Computed properties of HfPd6Ag (Cmmm)

This crystal was built from HfPd6Ag (P4/mmm) by rearranging the Ag and Hf atoms into a pattern of space group Cmmm.

Method
The geometry is from r2SCAN (VASP, 450 eV cutoff) under symmetry constraints. Values from PBEsol (VASP) and the machine-learned potential PET-OMat-S follow a separate relaxation.

Computing times, on virtual CPUs of a shared Intel Xeon server
Method | k-points | One run
r2SCAN (VASP) | 6×4×6 | 4.5 min on 16 CPUs
PBEsol (VASP) | 6×4×6 | 2.9 min on 12 CPUs
PET-OMat-S | n/a | under 1 s on 1 CPU
One run is the wall time to compute the 24-atom cell from scratch, at fixed geometry with those k-points, plus any analysis of its bands, orbitals and charges, which differs between methods.

The density of states is a broadened average over interpolated bands, and can be 20% or more from the value at the Fermi level itself. The k-mesh alone can make changes of about 3% in the density of states, so its trend here is hardly resolved.

Properties
Property | Method and value
Formation energy (eV/atom) | r2SCAN gives −0.463, PBEsol gives −0.455, PET-OMat-S gives −0.473
Volume per atom (Å³) | r2SCAN gives 15.69, PBEsol gives 15.26, PET-OMat-S gives 16.03
Bulk modulus (GPa) | PET-OMat-S gives 154
Density of states within 0.4 eV of E_F (states/eV per atom) | r2SCAN gives 0.77, PBEsol gives 0.83

It has no band gap in r2SCAN, and the states at the Fermi level are mainly Pd d.

Stability
At 0 K, PET-OMat-S finds no imaginary vibration in a supercell of 48 atoms. In r2SCAN another ordering, of space group Cmmm, lies 28 meV/atom lower.

Structure
Orthorhombic, Cmmm (No. 65), with a = 5.626 Å, b = 16.829 Å, c = 7.954 Å
Pd 4i (0, 0.1674, 0), 2b (0, 1/2, 0), 4j (0, 0.1638, 1/2), 2c (0, 1/2, 1/2), 8m (1/4, 1/4, 0.247), 16r (0.250, 0.0833, 0.249)
Ag 4j (0, 0.3341, 1/2), 2a (0, 0, 0)
Hf 2d (0, 0, 1/2), 4i (0, 0.3298, 0)